Monoclinic TiCrS4 from first principles

The starting structure is that of CrTe2 (P-3m1), with half of the Cr replaced by Ti and Te replaced by S in one ordered arrangement.

How was it computed?
Structure relaxed by rev-vdW-DF2 in the program VASP.

Computing times, on virtual CPUs of a shared Intel Xeon server
Method | k-points | One run
rev-vdW-DF2 (VASP) | 6×10×6 | 1.9 min on 6 CPUs
r2SCAN (VASP) | 6×10×6 | 6.7 min on 2 CPUs
HSEsol (VASP) | 4×6×4 | 21 min on 16 CPUs
One run is the wall time to compute the 6-atom cell from scratch, at fixed geometry with those k-points, plus any analysis of its bands, orbitals and charges, which differs between methods.

The formation energy's elemental references include the S8 molecule. The density of states is a broadened average over interpolated bands, and can be 20% or more from the value at the Fermi level itself. The spins were started parallel, and another order may lie lower.

What does the calculation predict?
Formation energy (eV/atom): rev-vdW-DF2 gives −1.077
Spin moment per atom (μB): rev-vdW-DF2 gives 0.35
Volume per atom (Å³): rev-vdW-DF2 gives 17.63
Density of states at E_F (states/eV per atom): rev-vdW-DF2 gives 0.39

It has no band gap in rev-vdW-DF2, and the states at the Fermi level are mainly Cr d and S p.

Where are the atoms?
The crystal is monoclinic (P2/m). Its primitive cell in fractional coordinates:
a, b, c = 5.568, 3.353, 5.665 Å; α, β, γ = 90°, 89.78°, 90°
S 0.2421 0.5 0.1712
S 0.7499 0 0.343
S 0.2501 0 0.657
S 0.7579 0.5 0.8288
Ti 0.5 0 0
Cr 0.5 0.5 0.5